Relaxed structures: Ca2CdGe

A uniaxial stress strained Ca2CdGe along [001]. Positive strain is tensile. Indices refer to the conventional cell of the ordered crystal (Fmmm). The atoms and the rest of the lattice relaxed, so that the only stress is the imposed one.

Ca2CdGe (Fmmm), -1% uniaxial strain along [001], relaxed in PBE (GPAW):
{"group": "Fmmm", "cell": {"a": 8.005, "b": 10.094, "c": 10.159}, "sites": [["Ca", "8f", 0.25, 0.25, 0.25], ["Ca", "8g", 0.2127, 0, 0.5], ["Cd", "8i", 0, 0, 0.2137], ["Ge", "8h", 0, 0.2246, 0]]}

Ca2CdGe (Fmmm), +1% uniaxial strain along [001], relaxed in PBE (GPAW):
{"group": "Fmmm", "cell": {"a": 7.929, "b": 10.165, "c": 10.298}, "sites": [["Ca", "8f", 0.25, 0.25, 0.25], ["Ca", "8g", 0.2158, 0, 0.5], ["Cd", "8h", 0, 0.2174, 0], ["Ge", "8i", 0, 0, 0.2256]]}

Ca2CdGe (Fmmm), +2% uniaxial strain along [001], relaxed in PBE (GPAW) (doubtful):
{"group": "Fmmm", "cell": {"a": 7.895, "b": 10.167, "c": 10.4}, "sites": [["Ca", "8f", 0.25, 0.25, 0.25], ["Ca", "8g", 0.2177, 0, 0.5], ["Cd", "8h", 0, 0.2195, 0], ["Ge", "8i", 0, 0, 0.2261]]}

Ca2CdGe (Fmmm), +2% uniaxial strain along [001], other dimensions held, relaxed in PBE (GPAW):
{"group": "Fmmm", "cell": {"a": 7.965, "b": 10.164, "c": 10.4}, "sites": [["Ca", "8f", 0.25, 0.25, 0.25], ["Ca", "8g", 0.2164, 0, 0.5], ["Cd", "8h", 0, 0.218, 0], ["Ge", "8i", 0, 0, 0.2252]]}
